Co3Pt4Cu5 (P3m1)

Co3Pt4Cu5 was derived from Co3Ag4Cu5 (P3m1; itself made from Cu by substitution) by replacing Ag by Pt.

How was it computed?
r2SCAN: meta-GGA DFT (our DFT code), gave the structure
PBEsol: plane-wave DFT (our DFT code), relaxed for itself

Computing times, on virtual CPUs of a shared AMD EPYC server
Method | k-points | One run
r2SCAN (our DFT code) | 15×15×1 | 2.8 min on 2 CPUs
PBEsol (our DFT code) | 15×15×1 | 2 min on 1 CPU
r2SCAN+rVV10 (our DFT code) | 15×15×1 | 2.4 min on 4 CPUs
TM (VASP) | 15×15×1 | not given
HSE06 (our DFT code) | 14×14×1 | 3.2 min on 16 CPUs
HSE12s (our DFT code) | 14×14×1 | 80 s on 16 CPUs
PBEsol+DMFT (w2dynamics) | 14×14×2 | not given
One run is the wall time to compute the 12-atom cell from scratch, at fixed geometry with those k-points, plus any analysis of its bands, orbitals and charges, which differs between methods. DMFT's k-points and times are for primitive cells, which can have fewer atoms, and one run covers its bands and all the iterations of its loop.

r2SCAN tends to overstate a metal's moments. The spins were started parallel, and another order may lie lower.

Where are the atoms?
{"space_group": "P3m1 (No. 156)", "abc_angstrom": [2.647, 2.647, 25.595], "angles": [90, 90, 120], "sites": [["Co", "1a", 0, 0, 0.0034], ["Co", "1b", 0.3333, 0.6667, 0.0762], ["Co", "1b", 0.3333, 0.6667, 0.7658], ["Cu", "1a", 0, 0, 0.1548], ["Cu", "1a", 0, 0, 0.3273], ["Cu", "1b", 0.3333, 0.6667, 0.4045], ["Cu", "1a", 0, 0, 0.8447], ["Cu", "1c", 0.6667, 0.3333, 0.9235], ["Pt", "1c", 0.6667, 0.3333, 0.2411], ["Pt", "1a", 0, 0, 0.489], ["Pt", "1c", 0.6667, 0.3333, 0.5863], ["Pt", "1a", 0, 0, 0.6834]]}

What does the calculation predict?
Formation energy (eV/atom): r2SCAN gives 0.025, PBEsol gives 0.049
Spin moment per atom (μB): r2SCAN gives 0.51, PBEsol gives 0.47
Volume per atom (Å³): r2SCAN gives 12.94, PBEsol gives 12.68
Bulk modulus (GPa): r2SCAN gives 204, PBEsol gives 218

It has no band gap in r2SCAN, and the states at the Fermi level are mainly Pt d and Co d. Dynamical mean-field theory (PBEsol+DMFT in w2dynamics; U = 7.3 eV and J = 0.88 eV on Co d) describes the paramagnet at 600 K. Such results depend on U and J. The paramagnet is a metal whose quasiparticles are damped, so its mass enhancement is rough. It has a mass enhancement of 2.6 and unscreened d moments of up to 1.5 μB.

What is known of its stability?
At 0 K, PBEsol finds no imaginary vibration at the zone centre. In r2SCAN it is unstable against its elements.